Crystal record: CaMg3C8 (Immm)

This crystal was built from MgC2 (P42/mnm) by replacing 25% of the Mg by Ca in an ordered pattern.

Method
Our DFT code relaxed the cell in r2SCAN, with our DFT code's soft PAW datasets, plane waves to 500 eV, Gaussian smearing of 0.02 eV. That geometry also served for the hybrid HSE06 (our DFT code). A copy was also relaxed with PBEsol (our DFT code).

Computing times, on virtual CPUs of a shared AMD EPYC server
Method | k-points | One run
r2SCAN (our DFT code) | 5×5×5 | 35 s on 1 CPU
PBEsol (our DFT code) | 5×5×5 | 20 s on 1 CPU
r2SCAN (our DFT code, second run) | 5×5×5 | 19 s on 1 CPU
MGGAC (VASP) | 5×5×5 | not given
HSE06 (our DFT code) | 3×3×3 | 28 s on 1 CPU
DD-r2SCANH (VASP) | 3×3×3 | not given
One run is the wall time to compute the 12-atom cell from scratch, at fixed geometry with those k-points, plus any analysis of its bands, orbitals and charges, which differs between methods. One run of DD-r2SCANH (VASP) leaves out the run for its permittivity.

A machine-learned potential finds that this structure, once disturbed, distorts and gains at least 50 meV per atom. The formation energy's elemental references include diamond-cubic C.

Structure
{"space_group": "Immm (No. 71)", "abc_angstrom": [5.55, 6.003, 10.03], "angles": [90, 90, 90], "sites": [["C", "4g", 0, 0.3967, 0], ["C", "4h", 0.5, 0.1046, 0], ["C", "8m", 0.1121, 0, 0.2596], ["Ca", "2a", 0, 0, 0], ["Mg", "2c", 0, 0, 0.5], ["Mg", "4j", 0, 0.5, 0.2449]]}

Properties
Property | Method and value
Band gap (eV) | r2SCAN gives 2.39, HSE06 gives 3.36, PBEsol gives 1.79
Formation energy (eV/atom) | r2SCAN gives 0.166, PBEsol gives 0.412
Volume per atom (Å³) | r2SCAN gives 13.93, PBEsol gives 13.70
Harmonic-mean electron mass (m_e) | r2SCAN gives 0.456, PBEsol gives 0.447
Harmonic-mean hole mass (m_e) | r2SCAN gives 1.40, PBEsol gives 1.34

In r2SCAN the gap is indirect; the valence edge is mainly C p and C s; the conduction edge is mainly C p. The hybrid DD-r2SCANH in the program VASP disagrees on the band gap, giving 4.45 eV.

Stability
At 0 K, r2SCAN finds it unstable, with imaginary vibration at the zone centre (down to 137i cm⁻¹). In r2SCAN it is unstable against its elements.